Relaxed structures: Al2NP

Films of Al2NP with (11-20) faces were cut to different thicknesses. Each has the bulk's composition, and bare surfaces. Indices refer to the conventional cell of the ordered crystal (R-3m). The in-plane lattice was held at the bulk's, and all atoms relaxed.

The (11-20) surface of Al2NP (R-3m), 4.7 Å film, relaxed in PBEsol (Quantum ESPRESSO):
12
Lattice="5.8182 -0.0086 0 -1.6901 5.1747 0 0 0 16.1359" pbc="T T F"
P -0.845 2.587 6.324
Al 1.48 1.243 6.553
Al 2.648 3.924 6.553
N 2.909 -0.004 6.737
P 0 0 8.068
Al 3.763 1.273 8.068
N 2.064 2.583 8.068
Al 0.365 3.894 8.068
N 2.909 -0.004 9.399
Al 1.48 1.243 9.582
Al 2.648 3.924 9.582
P -0.845 2.587 9.812
